Relaxed structures: In2Si2O7

In In2Si2O7, one In atom in 8 was replaced by Fe, Te or Bi. All runs used one cell of 44 atoms, in which the atoms and the lattice relaxed.

Fe substituting for In in In2Si2O7 (Fd-3m), 1 in 8, spin-polarized, relaxed in r2SCAN:
{"group": "P2/m", "cell": {"a": 6.653, "b": 6.637, "c": 9.397, "beta": 90.21}, "sites": [["Fe", "1a", 0, 0, 0], ["In", "1d", 0.5, 0, 0], ["In", "1f", 0, 0.5, 0.5], ["In", "1h", 0.5, 0.5, 0.5], ["In", "4o", 0.247, 0.2481, 0.7525], ["O", "2m", 0.2356, 0, 0.8839], ["O", "2m", 0.2459, 0, 0.178], ["O", "2m", 0.25, 0, 0.5733], ["O", "2n", 0.2496, 0.5, 0.3195], ["O", "2n", 0.2497, 0.5, 0.9292], ["O", "2n", 0.2506, 0.5, 0.6264], ["O", "4o", 0.0539, 0.1965, 0.3751], ["O", "4o", 0.0551, 0.3021, 0.1232], ["O", "4o", 0.4447, 0.1955, 0.3751], ["O", "4o", 0.448, 0.3022, 0.1252], ["Si", "1b", 0, 0.5, 0], ["Si", "1c", 0, 0, 0.5], ["Si", "1e", 0.5, 0.5, 0], ["Si", "1g", 0.5, 0, 0.5], ["Si", "4o", 0.2494, 0.249, 0.2494]]}

Fe substituting for In in In2Si2O7 (Fd-3m), 1 in 8, spin-polarized, relaxed in PBEsol:
{"group": "P2/m", "cell": {"a": 6.665, "b": 6.646, "c": 9.411, "beta": 90.24}, "sites": [["Fe", "1a", 0, 0, 0], ["In", "1d", 0.5, 0, 0], ["In", "1f", 0, 0.5, 0.5], ["In", "1h", 0.5, 0.5, 0.5], ["In", "4o", 0.2469, 0.2479, 0.7527], ["O", "2m", 0.2349, 0, 0.8844], ["O", "2m", 0.2458, 0, 0.1779], ["O", "2m", 0.25, 0, 0.5736], ["O", "2n", 0.2497, 0.5, 0.9287], ["O", "2n", 0.2497, 0.5, 0.3198], ["O", "2n", 0.2506, 0.5, 0.6265], ["O", "4o", 0.0535, 0.1969, 0.375], ["O", "4o", 0.0551, 0.3018, 0.1231], ["O", "4o", 0.445, 0.1958, 0.3751], ["O", "4o", 0.4483, 0.3018, 0.1252], ["Si", "1b", 0, 0.5, 0], ["Si", "1c", 0, 0, 0.5], ["Si", "1e", 0.5, 0.5, 0], ["Si", "1g", 0.5, 0, 0.5], ["Si", "4o", 0.2494, 0.2489, 0.2494]]}

Fe substituting for In in In2Si2O7 (Fd-3m), 1 in 8, spin-polarized, relaxed in r2SCAN+rVV10:
{"group": "P2/m", "cell": {"a": 6.64, "b": 6.624, "c": 9.379, "beta": 90.21}, "sites": [["Fe", "1a", 0, 0, 0], ["In", "1d", 0.5, 0, 0], ["In", "1f", 0, 0.5, 0.5], ["In", "1h", 0.5, 0.5, 0.5], ["In", "4o", 0.2471, 0.2481, 0.7525], ["O", "2m", 0.2356, 0, 0.8839], ["O", "2m", 0.2458, 0, 0.1779], ["O", "2m", 0.25, 0, 0.5733], ["O", "2n", 0.2495, 0.5, 0.3196], ["O", "2n", 0.2497, 0.5, 0.9291], ["O", "2n", 0.2506, 0.5, 0.6265], ["O", "4o", 0.0539, 0.1965, 0.3751], ["O", "4o", 0.055, 0.3019, 0.1232], ["O", "4o", 0.4449, 0.1955, 0.3751], ["O", "4o", 0.4481, 0.3021, 0.1252], ["Si", "1b", 0, 0.5, 0], ["Si", "1c", 0, 0, 0.5], ["Si", "1e", 0.5, 0.5, 0], ["Si", "1g", 0.5, 0, 0.5], ["Si", "4o", 0.2494, 0.2489, 0.2494]]}

Te substituting for In in In2Si2O7 (Fd-3m), 1 in 8, relaxed in r2SCAN (doubtful: the cells may differ in a second way, such as a distortion that only some of them made, so their differences needn't come from the stated change):
44
Lattice="-0.0128 4.7448 -4.7385 0.0452 4.7709 4.7646 9.5064 0.0324 0.0581" pbc="T T T"
O 7.641 4.825 -4.61
Te 6.081 5.647 -3.408
O 9.486 4.792 -2.792
O 7.063 4.221 -2.378
O 2.384 5.282 -2.355
O 2.355 2.369 -2.333
O 5.256 2.393 -2.332
O 8.966 2.409 -2.318
O 0.534 7.149 -2.33
O 7.207 7.099 -2.268
O 4.812 4.816 -1.823
Si 8.312 1.244 -1.15
In 1.182 3.599 -1.177
Si 3.536 5.978 -1.162
In 3.618 1.305 -1.09
Si 5.907 3.546 -1.086
In 8.474 6.157 -0.984
O 7.136 2.425 -0.521
O 2.37 7.154 -0.493
O 1.85 0.03 0.008
O 4.7 2.977 0.002
O 2.912 4.796 0.022
O 6.623 4.771 0.046
O 4.772 6.637 0.026
O 0.043 7.727 0.037
O 4.798 9.447 0.046
O 9.487 1.913 0.076
O 0.034 4.777 0.059
O 2.365 2.411 0.543
O 7.189 7.159 0.598
In 3.472 8.287 1.118
Si 1.183 1.221 1.204
Si 3.554 3.6 1.204
In 8.269 3.607 1.196
Si 5.964 5.985 1.232
In 1.261 5.849 1.313
Si 8.413 8.332 1.273
O 4.761 4.786 1.877
O 4.184 2.423 2.407
O 2.38 4.251 2.389
O 7.146 5.287 2.454
O 9.525 4.821 3.009
In 5.816 3.529 3.424
Si 1.224 3.616 3.577

Te substituting for In in In2Si2O7 (Fd-3m), 1 in 8, relaxed in PBEsol (doubtful: the cells may differ in a second way, such as a distortion that only some of them made, so their differences needn't come from the stated change):
44
Lattice="-0.0106 4.7418 -4.7367 0.0509 4.7817 4.7766 9.5173 0.0404 0.0616" pbc="T T T"
O 7.656 4.831 -4.608
Te 6.079 5.701 -3.422
O 9.499 4.801 -2.78
O 7.071 4.229 -2.371
O 2.351 2.369 -2.336
O 5.254 2.395 -2.331
O 8.972 2.419 -2.307
O 2.388 5.279 -2.347
O 7.211 7.107 -2.27
O 0.533 7.155 -2.322
O 4.815 4.819 -1.812
In 1.173 3.593 -1.18
Si 3.55 5.974 -1.152
Si 8.323 1.248 -1.142
In 3.616 1.304 -1.098
Si 5.92 3.561 -1.091
In 8.477 6.164 -0.974
O 7.13 2.414 -0.497
O 2.382 7.156 -0.481
O 1.856 0.029 0.009
O 4.722 2.967 0.018
O 2.921 4.796 0.032
O 4.782 6.647 0.038
O 9.501 1.929 0.082
O 0.044 4.784 0.063
O 6.645 4.781 0.054
O 0.051 7.725 0.054
O 4.802 9.471 0.058
O 2.373 2.413 0.544
O 7.197 7.176 0.602
In 3.491 8.303 1.141
Si 1.186 1.222 1.209
Si 3.565 3.604 1.211
In 8.295 3.633 1.224
Si 5.977 5.993 1.245
In 1.275 5.863 1.307
Si 8.419 8.355 1.293
O 4.775 4.792 1.893
O 4.209 2.415 2.404
O 2.393 4.259 2.4
O 7.163 5.299 2.466
O 9.546 4.838 3.017
In 5.831 3.541 3.455
Si 1.231 3.623 3.59

Te substituting for In in In2Si2O7 (Fd-3m), 1 in 8, relaxed in r2SCAN+rVV10 (doubtful: the cells may differ in a second way, such as a distortion that only some of them made, so their differences needn't come from the stated change):
44
Lattice="-0.0111 4.7344 -4.7276 0.0412 4.7607 4.7539 9.485 0.0302 0.0523" pbc="T T T"
O 7.622 4.812 -4.609
Te 6.063 5.645 -3.408
O 9.464 4.781 -2.791
O 7.049 4.214 -2.376
O 2.378 5.269 -2.352
O 2.349 2.363 -2.327
O 5.242 2.389 -2.332
O 8.947 2.402 -2.318
O 0.531 7.134 -2.327
O 7.191 7.084 -2.267
O 4.798 4.804 -1.823
Si 8.293 1.24 -1.152
In 1.18 3.588 -1.173
Si 3.529 5.963 -1.16
In 3.606 1.292 -1.093
Si 5.895 3.539 -1.088
In 8.447 6.13 -0.988
O 7.12 2.419 -0.521
O 2.363 7.136 -0.49
O 1.845 0.029 0.007
O 4.69 2.966 0.001
O 2.903 4.782 0.02
O 6.611 4.762 0.041
O 4.759 6.62 0.024
O 0.04 7.705 0.037
O 4.784 9.426 0.044
O 9.465 1.906 0.069
O 0.035 4.764 0.058
O 2.359 2.405 0.54
O 7.166 7.147 0.589
In 3.467 8.269 1.123
Si 1.179 1.216 1.201
Si 3.546 3.591 1.2
In 8.259 3.599 1.199
Si 5.948 5.97 1.226
In 1.256 5.844 1.302
Si 8.388 8.314 1.264
O 4.75 4.775 1.872
O 4.177 2.416 2.399
O 2.375 4.245 2.384
O 7.126 5.277 2.444
O 9.499 4.806 2.992
In 5.808 3.521 3.422
Si 1.218 3.607 3.568

Bi substituting for In in In2Si2O7 (Fd-3m), 1 in 8, relaxed in r2SCAN:
{"group": "P2/m", "cell": {"a": 6.695, "b": 6.718, "c": 9.486, "beta": 90.19}, "sites": [["Bi", "1d", 0.5, 0, 0], ["In", "1a", 0, 0, 0], ["In", "1f", 0, 0.5, 0.5], ["In", "1h", 0.5, 0.5, 0.5], ["In", "4o", 0.2464, 0.252, 0.7468], ["O", "2m", 0.2284, 0, 0.8622], ["O", "2m", 0.2443, 0, 0.1834], ["O", "2m", 0.25, 0, 0.5677], ["O", "2n", 0.2485, 0.5, 0.3237], ["O", "2n", 0.2499, 0.5, 0.9279], ["O", "2n", 0.2507, 0.5, 0.6236], ["O", "4o", 0.0526, 0.1974, 0.3755], ["O", "4o", 0.0566, 0.3059, 0.1247], ["O", "4o", 0.4453, 0.3095, 0.1279], ["O", "4o", 0.4469, 0.1961, 0.3747], ["Si", "1b", 0, 0.5, 0], ["Si", "1c", 0, 0, 0.5], ["Si", "1e", 0.5, 0.5, 0], ["Si", "1g", 0.5, 0, 0.5], ["Si", "4o", 0.2488, 0.2515, 0.2514]]}

Bi substituting for In in In2Si2O7 (Fd-3m), 1 in 8, relaxed in PBEsol:
{"group": "P2/m", "cell": {"a": 6.707, "b": 6.726, "c": 9.499, "beta": 90.14}, "sites": [["Bi", "1d", 0.5, 0, 0], ["In", "1a", 0, 0, 0], ["In", "1f", 0, 0.5, 0.5], ["In", "1h", 0.5, 0.5, 0.5], ["In", "4o", 0.2462, 0.252, 0.7468], ["O", "2m", 0.2287, 0, 0.8623], ["O", "2m", 0.2448, 0, 0.1832], ["O", "2m", 0.25, 0, 0.5681], ["O", "2n", 0.2485, 0.5, 0.324], ["O", "2n", 0.2499, 0.5, 0.9274], ["O", "2n", 0.2507, 0.5, 0.6235], ["O", "4o", 0.0524, 0.1976, 0.3755], ["O", "4o", 0.0562, 0.3054, 0.1246], ["O", "4o", 0.4453, 0.309, 0.1277], ["O", "4o", 0.4474, 0.1965, 0.3746], ["Si", "1b", 0, 0.5, 0], ["Si", "1c", 0, 0, 0.5], ["Si", "1e", 0.5, 0.5, 0], ["Si", "1g", 0.5, 0, 0.5], ["Si", "4o", 0.2489, 0.2515, 0.2513]]}

Bi substituting for In in In2Si2O7 (Fd-3m), 1 in 8, relaxed in r2SCAN+rVV10:
{"group": "P2/m", "cell": {"a": 6.681, "b": 6.706, "c": 9.467, "beta": 90.21}, "sites": [["Bi", "1d", 0.5, 0, 0], ["In", "1a", 0, 0, 0], ["In", "1f", 0, 0.5, 0.5], ["In", "1h", 0.5, 0.5, 0.5], ["In", "4o", 0.2467, 0.252, 0.7469], ["O", "2m", 0.2283, 0, 0.8621], ["O", "2m", 0.2442, 0, 0.1834], ["O", "2m", 0.2501, 0, 0.5678], ["O", "2n", 0.2484, 0.5, 0.3238], ["O", "2n", 0.2499, 0.5, 0.9278], ["O", "2n", 0.2508, 0.5, 0.6236], ["O", "4o", 0.0525, 0.1974, 0.3755], ["O", "4o", 0.0565, 0.3058, 0.1247], ["O", "4o", 0.4454, 0.3094, 0.128], ["O", "4o", 0.4469, 0.1962, 0.3747], ["Si", "1b", 0, 0.5, 0], ["Si", "1c", 0, 0, 0.5], ["Si", "1e", 0.5, 0.5, 0], ["Si", "1g", 0.5, 0, 0.5], ["Si", "4o", 0.2487, 0.2515, 0.2514]]}
